Relaxed structures: HgTl2PbBr4

In HgTl2PbBr4, a fraction x of the Tl atoms was replaced by In. Every composition used one cell of 8 atoms with 2 of these sites, and the atoms and the lattice relaxed.

HgTl2PbBr4 (C2/m), relaxed in PBEsol+D3(BJ) (VASP) (doubtful: it relaxed to a cell whose proportions differ from the given one's by over 8%):
{"group": "C2/m", "cell": {"a": 12.309, "b": 4.535, "c": 9.21, "beta": 111.15}, "sites": [["Br", "4i", 0.1312, 0.5, 0.9292], ["Br", "4i", 0.1519, 0, 0.3315], ["Hg", "2d", 0, 0.5, 0.5], ["Pb", "2a", 0, 0, 0], ["Tl", "4i", 0.18, 0, 0.6965]]}

HgTl2PbBr4 (C2/m), relaxed in MS0 (VASP):
{"group": "C2/m", "cell": {"a": 14.126, "b": 4.515, "c": 9.52, "beta": 112.12}, "sites": [["Br", "4i", 0.1236, 0.5, 0.9344], ["Br", "4i", 0.1521, 0, 0.323], ["Hg", "2d", 0, 0.5, 0.5], ["Pb", "2a", 0, 0, 0], ["Tl", "4i", 0.1953, 0, 0.7007]]}

HgTlInPbBr4 (Cm), relaxed in PBEsol (GPAW):
{"group": "Cm", "cell": {"a": 13.174, "b": 4.464, "c": 9.314, "beta": 112.46}, "sites": [["Br", "2a", 0.1292, 0.5, 0.9313], ["Br", "2a", 0.1556, 0, 0.3295], ["Br", "2a", 0.3375, 0.5, 0.6712], ["Br", "2a", 0.3706, 0, 0.0643], ["Hg", "2a", 0.0038, 0.5, 0.5122], ["In", "2a", 0.1832, 0, 0.6884], ["Pb", "2a", 0.0016, 0, 0.0005], ["Tl", "2a", 0.3185, 0.5, 0.3027]]}

HgTlInPbBr4 (Cm), relaxed in PBEsol+D3(BJ) (VASP) (doubtful: it relaxed to a cell whose proportions differ from the given one's by over 8%):
{"group": "Cm", "cell": {"a": 12.302, "b": 4.508, "c": 9.188, "beta": 111.85}, "sites": [["Br", "2a", 0.1301, 0.5, 0.9321], ["Br", "2a", 0.1622, 0, 0.3317], ["Br", "2a", 0.3454, 0.5, 0.6668], ["Br", "2a", 0.3676, 0, 0.0743], ["Hg", "2a", 0.4995, 0, 0.4859], ["In", "2a", 0.3243, 0.5, 0.3132], ["Pb", "2a", 0.4971, 0.5, 0.0002], ["Tl", "2a", 0.1738, 0, 0.6958]]}

HgTlInPbBr4 (Cm), relaxed in MS0 (VASP):
{"group": "Cm", "cell": {"a": 13.98, "b": 4.49, "c": 9.602, "beta": 113.38}, "sites": [["Br", "2a", 0.1235, 0.5, 0.9376], ["Br", "2a", 0.1557, 0, 0.325], ["Br", "2a", 0.3379, 0.5, 0.676], ["Br", "2a", 0.3755, 0, 0.0668], ["Hg", "2a", 0.0067, 0.5, 0.5161], ["In", "2a", 0.1879, 0, 0.6796], ["Pb", "2a", 0.0006, 0, 0.0022], ["Tl", "2a", 0.3123, 0.5, 0.2968]]}

HgIn2PbBr4 (C2/m), relaxed in PBEsol (GPAW):
{"group": "C2/m", "cell": {"a": 13.001, "b": 4.459, "c": 9.291, "beta": 112.79}, "sites": [["Br", "4i", 0.1293, 0.5, 0.9312], ["Br", "4i", 0.1641, 0, 0.3299], ["Hg", "2d", 0, 0.5, 0.5], ["In", "4i", 0.1766, 0, 0.6874], ["Pb", "2a", 0, 0, 0]]}

HgIn2PbBr4 (C2/m), relaxed in PBEsol+D3(BJ) (VASP) (doubtful: it relaxed to a cell whose proportions differ from the given one's by over 8%):
{"group": "C2/m", "cell": {"a": 12.28, "b": 4.479, "c": 9.163, "beta": 112.18}, "sites": [["Br", "4i", 0.1309, 0.5, 0.9265], ["Br", "4i", 0.1631, 0, 0.3328], ["Hg", "2d", 0, 0.5, 0.5], ["In", "4i", 0.1704, 0, 0.6865], ["Pb", "2a", 0, 0, 0]]}

HgIn2PbBr4 (C2/m), relaxed in LDA (SIESTA) (doubtful: it relaxed to a cell whose proportions differ from the given one's by over 8%):
{"group": "C2/m", "cell": {"a": 11.955, "b": 4.515, "c": 9.225, "beta": 112.42}, "sites": [["Br", "4i", 0.1305, 0.5, 0.9201], ["Br", "4i", 0.1651, 0, 0.3344], ["Hg", "2d", 0, 0.5, 0.5], ["In", "4i", 0.1616, 0, 0.6787], ["Pb", "2a", 0, 0, 0]]}
